Tetragonal Hf4IrAu from first principles

Hf4IrAu was built from Ti4IrAu (P4/mmm) by replacing Ti by Hf.

Method
We optimised the atoms and lattice with plane-wave PBEsol in our DFT code, keeping the symmetry. For comparison we relaxed it with the hybrid HSE06 (our DFT code), the machine-learned potential PET-OMat-S and r2SCAN (VASP).

Computing times, on virtual CPUs of a shared AMD EPYC server
Method | k-points | One run
PBEsol (our DFT code) | 11×11×3 | 35 s on 1 CPU
r2SCAN (VASP) | 11×11×3 | not given
TM (VASP) | 11×11×3 | not given
HSE06 (our DFT code) | 9×9×3 | 72 s on 6 CPUs
PET-OMat-S | n/a | under 1 s on 1 CPU
One run is the wall time to compute the 6-atom cell from scratch, at fixed geometry with those k-points, plus any analysis of its bands, orbitals and charges, which differs between methods.

HSE06 tends to make a metal's bands too wide and its moments too large, so a GGA is often nearer to measurement. The density of states is a broadened average over interpolated bands, and can be 20% or more from the value at the Fermi level itself.

Properties
Formation energy (eV/atom): PBEsol gives −0.546, HSE06 gives −0.597, PET-OMat-S gives −0.567, r2SCAN gives −0.614
Volume per atom (Å³): PBEsol gives 19.09, HSE06 gives 19.67, PET-OMat-S gives 19.75, r2SCAN gives 19.41
Bulk modulus (GPa): PBEsol gives 159, HSE06 gives 152, PET-OMat-S gives 147
Density of states at E_F (states/eV per atom): PBEsol gives 0.50, HSE06 gives 0.34, r2SCAN gives 0.47
Shear modulus (GPa): PBEsol gives 60, HSE06 gives 71, PET-OMat-S gives 59
Debye temperature from elasticity (K): PBEsol gives 242, HSE06 gives 263, PET-OMat-S gives 241
Highest phonon at Γ (cm⁻¹): PBEsol gives 174, HSE06 gives 185, PET-OMat-S gives 172, r2SCAN gives 178

It has no band gap in PBEsol, and the states at the Fermi level are mainly Hf d and Ir d. It has none in HSE06 either.

Stability
At 0 K, PBEsol finds no imaginary vibration at the zone centre.

Structure
The crystal is tetragonal (P4/mmm). Its primitive cell in POSCAR format:
Hf4IrAu
1.0
3.2291 0 0
0 3.2291 0
0 0 10.9861
Hf Ir Au
4 1 1
Direct
0 0 0.3321
0 0 0.6679
0.5 0.5 0.1494
0.5 0.5 0.8506
0 0 0
0.5 0.5 0.5